Relaxed structures: TiTe2

In TiTe2, one Te atom in 18 was replaced by Ge or Sn. All runs used one cell of 27 atoms, in which the atoms and the lattice relaxed.

Ge substituting for Te in TiTe2 (P-3m1), 1 in 18, relaxed in r2SCAN+D3(BJ):
{"group": "R3m", "cell": {"a": 11.305, "c": 19.473}, "sites": [["Ge", "3a", 0, 0, 0.9626], ["Te", "3a", 0, 0, 0.3104], ["Te", "3a", 0, 0, 0.643], ["Te", "9b", 0.2196, 0.1098, 0.1358], ["Te", "9b", 0.2217, 0.4434, 0.136], ["Te", "9b", 0.2217, 0.4435, 0.4686], ["Te", "18c", 0.0034, 0.3358, 0.6429], ["Ti", "9b", 0.1098, 0.2195, 0.8886], ["Ti", "9b", 0.1103, 0.5552, 0.8906], ["Ti", "9b", 0.111, 0.2219, 0.5559]]}

Ge substituting for Te in TiTe2 (P-3m1), 1 in 18, relaxed in rVV10:
{"group": "R3m", "cell": {"a": 11.453, "c": 19.68}, "sites": [["Ge", "3a", 0, 0, 0.9638], ["Te", "3a", 0, 0, 0.3108], ["Te", "3a", 0, 0, 0.6434], ["Te", "9b", 0.2195, 0.1098, 0.1353], ["Te", "9b", 0.2217, 0.4435, 0.1355], ["Te", "9b", 0.2219, 0.4437, 0.4681], ["Te", "18c", 0.0036, 0.3361, 0.6434], ["Ti", "9b", 0.11, 0.2201, 0.8884], ["Ti", "9b", 0.1101, 0.555, 0.8907], ["Ti", "9b", 0.1109, 0.2219, 0.5559]]}

Sn substituting for Te in TiTe2 (P-3m1), 1 in 18, relaxed in r2SCAN+D3(BJ):
{"group": "R3m", "cell": {"a": 11.312, "c": 19.456}, "sites": [["Sn", "3a", 0, 0, 0.9818], ["Te", "3a", 0, 0, 0.3095], ["Te", "3a", 0, 0, 0.6428], ["Te", "9b", 0.2159, 0.108, 0.134], ["Te", "9b", 0.2213, 0.1106, 0.8028], ["Te", "9b", 0.2219, 0.4439, 0.1351], ["Te", "18c", 0.0034, 0.3359, 0.6426], ["Ti", "9b", 0.1037, 0.5518, 0.5527], ["Ti", "9b", 0.1097, 0.5548, 0.8904], ["Ti", "9b", 0.1103, 0.2207, 0.5551]]}

Sn substituting for Te in TiTe2 (P-3m1), 1 in 18, relaxed in rVV10:
{"group": "R3m", "cell": {"a": 11.465, "c": 19.74}, "sites": [["Sn", "3a", 0, 0, 0.9822], ["Te", "3a", 0, 0, 0.3098], ["Te", "3a", 0, 0, 0.6431], ["Te", "9b", 0.2159, 0.1079, 0.1338], ["Te", "9b", 0.221, 0.1105, 0.8027], ["Te", "9b", 0.222, 0.4439, 0.1349], ["Te", "18c", 0.0034, 0.3359, 0.6429], ["Ti", "9b", 0.1019, 0.5509, 0.5521], ["Ti", "9b", 0.1096, 0.5548, 0.8907], ["Ti", "9b", 0.1102, 0.2204, 0.555]]}
